Relaxed structures: CdTe

In CdTe, one Cd atom in 16 was replaced by Mn, Ga or Ag. All runs used one cell of 32 atoms, in which the atoms and the lattice relaxed.

Mn substituting for Cd in CdTe (F-43m), 1 in 16, spin-polarized, relaxed in PBEsol (VASP):
{"group": "I-43m", "cell": {"a": 12.955}, "sites": [["Cd", "6b", 0, 0, 0.5], ["Cd", "24g", 0.0006, 0.2485, 0.7515], ["Mn", "2a", 0, 0, 0], ["Te", "8c", 0.1198, 0.1198, 0.8802], ["Te", "24g", 0.1249, 0.3745, 0.6255]]}

Ga substituting for Cd in CdTe (F-43m), 1 in 16, relaxed in PBEsol (VASP):
{"group": "I-43m", "cell": {"a": 12.995}, "sites": [["Cd", "6b", 0, 0, 0.5], ["Cd", "24g", 0.0001, 0.2499, 0.2499], ["Ga", "2a", 0, 0, 0], ["Te", "8c", 0.1233, 0.1233, 0.8767], ["Te", "24g", 0.1251, 0.3749, 0.6251]]}

Ag substituting for Cd in CdTe (F-43m), 1 in 16, relaxed in PBEsol (VASP):
{"group": "I-43m", "cell": {"a": 12.953}, "sites": [["Ag", "2a", 0, 0, 0], ["Cd", "6b", 0, 0, 0.5], ["Cd", "24g", 0.0025, 0.2486, 0.7514], ["Te", "8c", 0.1217, 0.1217, 0.8783], ["Te", "24g", 0.1249, 0.1249, 0.3741]]}
